Relaxed structures: Co3GaAl3

In Co3GaAl3, one Ga atom in 4 was replaced by Zn, In or Pb. All runs used one cell of 28 atoms, in which the atoms and the lattice relaxed.

Co3GaAl3 (R-3m), spin-polarized, relaxed in PBEsol:
{"group": "R-3m", "cell": {"a": 7.944, "c": 4.882}, "sites": [["Al", "9e", 0, 0.5, 0], ["Co", "9d", 0, 0.5, 0.5], ["Ga", "3a", 0, 0, 0]]}

Zn substituting for Ga in Co3GaAl3 (R-3m), 1 in 4, spin-polarized, relaxed in PBEsol:
{"group": "R-3m", "cell": {"a": 7.945, "c": 19.498}, "sites": [["Al", "9d", 0, 0.5, 0.5], ["Al", "9e", 0, 0.5, 0], ["Al", "18h", 0.004, 0.502, 0.7496], ["Co", "18h", 0.0008, 0.5004, 0.1252], ["Co", "18h", 0.0028, 0.5014, 0.3753], ["Ga", "3b", 0, 0, 0.5], ["Ga", "6c", 0, 0, 0.2495], ["Zn", "3a", 0, 0, 0]]}

Zn substituting for Ga in Co3GaAl3 (R-3m), 1 in 4, spin-polarized, relaxed in r2SCAN (doubtful):
{"group": "R-3m", "cell": {"a": 7.965, "c": 19.534}, "sites": [["Al", "9d", 0, 0.5, 0.5], ["Al", "9e", 0, 0.5, 0], ["Al", "18h", 0.0032, 0.5016, 0.7495], ["Co", "18h", 0.0008, 0.5004, 0.1253], ["Co", "18h", 0.0028, 0.5014, 0.3754], ["Ga", "3b", 0, 0, 0.5], ["Ga", "6c", 0, 0, 0.2496], ["Zn", "3a", 0, 0, 0]]}

In substituting for Ga in Co3GaAl3 (R-3m), 1 in 4, spin-polarized, relaxed in PBEsol:
{"group": "R-3m", "cell": {"a": 8.019, "c": 19.539}, "sites": [["Al", "9d", 0, 0.5, 0.5], ["Al", "9e", 0, 0.5, 0], ["Al", "18h", 0.0078, 0.5039, 0.2505], ["Co", "18h", 0.0006, 0.5003, 0.1257], ["Co", "18h", 0.0096, 0.5048, 0.3766], ["Ga", "3b", 0, 0, 0.5], ["Ga", "6c", 0, 0, 0.2471], ["In", "3a", 0, 0, 0]]}

In substituting for Ga in Co3GaAl3 (R-3m), 1 in 4, spin-polarized, relaxed in r2SCAN (doubtful):
{"group": "R-3m", "cell": {"a": 8.04, "c": 19.588}, "sites": [["Al", "9d", 0, 0.5, 0.5], ["Al", "9e", 0, 0.5, 0], ["Al", "18h", 0.0082, 0.5041, 0.2506], ["Co", "18h", 0.0011, 0.5006, 0.126], ["Co", "18h", 0.0102, 0.5051, 0.3768], ["Ga", "3b", 0, 0, 0.5], ["Ga", "6c", 0, 0, 0.2466], ["In", "3a", 0, 0, 0]]}

Pb substituting for Ga in Co3GaAl3 (R-3m), 1 in 4, spin-polarized, relaxed in PBEsol:
{"group": "R-3m", "cell": {"a": 8.045, "c": 19.583}, "sites": [["Al", "9d", 0, 0.5, 0.5], ["Al", "9e", 0, 0.5, 0], ["Al", "18h", 0.0155, 0.5078, 0.2503], ["Co", "18h", 0.0002, 0.5001, 0.8741], ["Co", "18h", 0.0099, 0.5049, 0.377], ["Ga", "3b", 0, 0, 0.5], ["Ga", "6c", 0, 0, 0.2471], ["Pb", "3a", 0, 0, 0]]}

Pb substituting for Ga in Co3GaAl3 (R-3m), 1 in 4, spin-polarized, relaxed in r2SCAN (doubtful):
{"group": "R-3m", "cell": {"a": 8.068, "c": 19.632}, "sites": [["Al", "9d", 0, 0.5, 0.5], ["Al", "9e", 0, 0.5, 0], ["Al", "18h", 0.0158, 0.5079, 0.2502], ["Co", "18h", 0.0001, 0.5001, 0.126], ["Co", "18h", 0.0102, 0.5051, 0.377], ["Ga", "3b", 0, 0, 0.5], ["Ga", "6c", 0, 0, 0.2467], ["Pb", "3a", 0, 0, 0]]}
